Relaxed structures: Ba4PbSn3O12

One point defect at a time was put into Ba4PbSn3O12: Sn vacancy; Li interstitial. The perfect cell has 40 atoms. Its lattice was held, and the atoms relaxed.

A neutral Sn vacancy in Ba4PbSn3O12 (Im-3m), 40-atom cell, relaxed in r2SCAN:
{"group": "P4/mmm", "cell": {"a": 8.341, "c": 8.341}, "sites": [["Ba", "8r", 0.2397, 0.2397, 0.2604], ["O", "2g", 0, 0, 0.2418], ["O", "2h", 0.5, 0.5, 0.2429], ["O", "4i", 0, 0.5, 0.2473], ["O", "4l", 0, 0.2596, 0], ["O", "4m", 0, 0.2645, 0.5], ["O", "4n", 0.2504, 0.5, 0], ["O", "4o", 0.2465, 0.5, 0.5], ["Pb", "1a", 0, 0, 0], ["Pb", "1d", 0.5, 0.5, 0.5], ["Sn", "1c", 0.5, 0.5, 0], ["Sn", "2e", 0, 0.5, 0.5], ["Sn", "2f", 0, 0.5, 0]]}

A neutral Sn vacancy in Ba4PbSn3O12 (Im-3m), 40-atom cell, relaxed in PBEsol:
{"group": "P4/mmm", "cell": {"a": 8.323, "c": 8.323}, "sites": [["Ba", "8r", 0.2389, 0.2389, 0.2612], ["O", "2g", 0, 0, 0.2436], ["O", "2h", 0.5, 0.5, 0.2431], ["O", "4i", 0, 0.5, 0.2475], ["O", "4l", 0, 0.2594, 0], ["O", "4m", 0, 0.2629, 0.5], ["O", "4n", 0.2505, 0.5, 0], ["O", "4o", 0.2465, 0.5, 0.5], ["Pb", "1a", 0, 0, 0], ["Pb", "1d", 0.5, 0.5, 0.5], ["Sn", "1c", 0.5, 0.5, 0], ["Sn", "2e", 0, 0.5, 0.5], ["Sn", "2f", 0, 0.5, 0]]}

A neutral Li interstitial in Ba4PbSn3O12 (Im-3m), 40-atom cell, relaxed in r2SCAN:
{"group": "Amm2", "cell": {"a": 8.341, "b": 11.796, "c": 11.796}, "sites": [["Ba", "4c", 0.2486, 0, 0.7495], ["Ba", "4c", 0.2874, 0, 0.2458], ["Ba", "8f", 0.2506, 0.2493, 0.4993], ["Li", "2a", 0, 0, 0.2589], ["O", "4c", 0.2424, 0, 0.5012], ["O", "4c", 0.2588, 0, 0.0001], ["O", "4d", 0, 0.1181, 0.14], ["O", "4d", 0, 0.1183, 0.3702], ["O", "4d", 0, 0.1279, 0.6234], ["O", "4d", 0, 0.1326, 0.8738], ["O", "4e", 0.5, 0.1246, 0.1242], ["O", "4e", 0.5, 0.125, 0.8739], ["O", "4e", 0.5, 0.1285, 0.3693], ["O", "4e", 0.5, 0.1295, 0.6277], ["O", "8f", 0.2506, 0.2496, 0.2493], ["Pb", "2a", 0, 0, 0.9996], ["Pb", "2b", 0.5, 0, 0.5022], ["Sn", "2a", 0, 0, 0.5015], ["Sn", "2b", 0.5, 0, 0.9951], ["Sn", "4d", 0, 0.2494, 0.2501], ["Sn", "4e", 0.5, 0.2473, 0.7497]]}

A neutral Li interstitial in Ba4PbSn3O12 (Im-3m), 40-atom cell, relaxed in PBEsol:
{"group": "Amm2", "cell": {"a": 8.323, "b": 11.77, "c": 11.77}, "sites": [["Ba", "4c", 0.2487, 0, 0.7493], ["Ba", "4c", 0.2886, 0, 0.2449], ["Ba", "8f", 0.2506, 0.249, 0.4992], ["Li", "2a", 0, 0, 0.2598], ["O", "4c", 0.2429, 0, 0.5018], ["O", "4c", 0.2582, 0, 0.0003], ["O", "4d", 0, 0.1174, 0.1403], ["O", "4d", 0, 0.1188, 0.3708], ["O", "4d", 0, 0.128, 0.6236], ["O", "4d", 0, 0.1325, 0.8746], ["O", "4e", 0.5, 0.1242, 0.1243], ["O", "4e", 0.5, 0.1252, 0.8739], ["O", "4e", 0.5, 0.1277, 0.3688], ["O", "4e", 0.5, 0.1297, 0.6269], ["O", "8f", 0.2506, 0.2498, 0.2492], ["Pb", "2a", 0, 0, 0.9998], ["Pb", "2b", 0.5, 0, 0.5018], ["Sn", "2a", 0, 0, 0.5018], ["Sn", "2b", 0.5, 0, 0.9949], ["Sn", "4d", 0, 0.2495, 0.2502], ["Sn", "4e", 0.5, 0.2473, 0.7494]]}
